Computed properties of Y2Pt2Ni (Immm)

This crystal was derived from Y2Pt2Cu (Immm) by replacing Cu by Ni.

Method
The DFT code relaxed the cell in r2SCAN, with the DFT code's soft PAW datasets, plane waves to 500 eV, Gaussian smearing of 0.1 eV. A copy was also relaxed with PBEsol.

Computing times, on virtual CPUs of a shared AMD EPYC server
Method | k-points | One run
r2SCAN | 11×11×11 | 89 s on 1 CPU
PBEsol | 11×11×11 | 59 s on 1 CPU
r2SCAN+rVV10 | 11×11×11 | 51 s on 1 CPU
HSE06 | 9×9×9 | 45 s on 8 CPUs
One run is the wall time to compute the 5-atom cell from scratch, at fixed geometry with those k-points, plus any analysis of its bands, orbitals and charges, which differs between methods.

The properties listed below are for a state with no moment on Ni. The plasma energy is the unscreened one, from the bands' slopes on the Fermi surface, which was sampled on a fine grid of its own, and not on the k-mesh. It is not the plasmon's energy, which is shifted by transitions between bands. Among metals that have been measured, Drude fits to optical data mostly come within 10% of such values for simple and noble metals. They are up to about 40% lower for transition metals and their compounds, and lower still for strongly correlated ones. The mean over directions is a root mean square. Spin-orbit coupling can matter with Pt: in tests on metals with 5d elements, it lowered the plasma energy by 5% typically and 17% at most. The resistivity is only the part that phonons cause in a perfect, ordered crystal, by the Boltzmann equation with harmonic phonons and no thermal expansion. In tests, half of 74 compounds measured 1.1 to 2 times r2SCAN's value, or 1.2 to 2.1 times PBEsol's, in part from their defects. A quarter measured more, carbides often several times as much, and a few about a third less than was computed. Spin-orbit coupling is left out, and can matter with Pt: in tests with Ta, W, Re, Ir and Pt, leaving it out put the resistivity 4 to 36% low. With a mean free path under about 3 nm a real metal's resistivity begins to saturate. That is left out, and may be why PBEsol puts titanium's and vanadium's about 25% high. The mean over directions is the inverse of the mean conductivity, and is near a polycrystal's value.

Properties
Formation energy (eV/atom): r2SCAN gives −0.997, PBEsol gives −0.916
Volume per atom (Å³): r2SCAN gives 19.74, PBEsol gives 19.26
Resistivity from phonons at 300 K (mean over directions), in μΩ cm: PBEsol gives 82.0
Drude plasma energy (mean over directions), in eV: r2SCAN gives 3.78, PBEsol gives 3.60

It has no band gap in r2SCAN. It has none in HSE06 either.

Stability
At 0 K, r2SCAN finds an imaginary vibration in a supercell of 320 atoms, which may only come from too few k-points, though PBEsol finds no imaginary vibration in a supercell of 320 atoms.

Structure
data_Y2Pt2Ni
_symmetry_space_group_name_H-M 'Immm'
_symmetry_Int_Tables_number 71
_cell_length_a 4.252
_cell_length_b 5.588
_cell_length_c 8.307
_cell_angle_alpha 90
_cell_angle_beta 90
_cell_angle_gamma 90
loop_
_atom_site_label
_atom_site_fract_x
_atom_site_fract_y
_atom_site_fract_z
Ni1 0.5 0 0
Y1 0 0 0.3025
Pt1 0 0.2551 0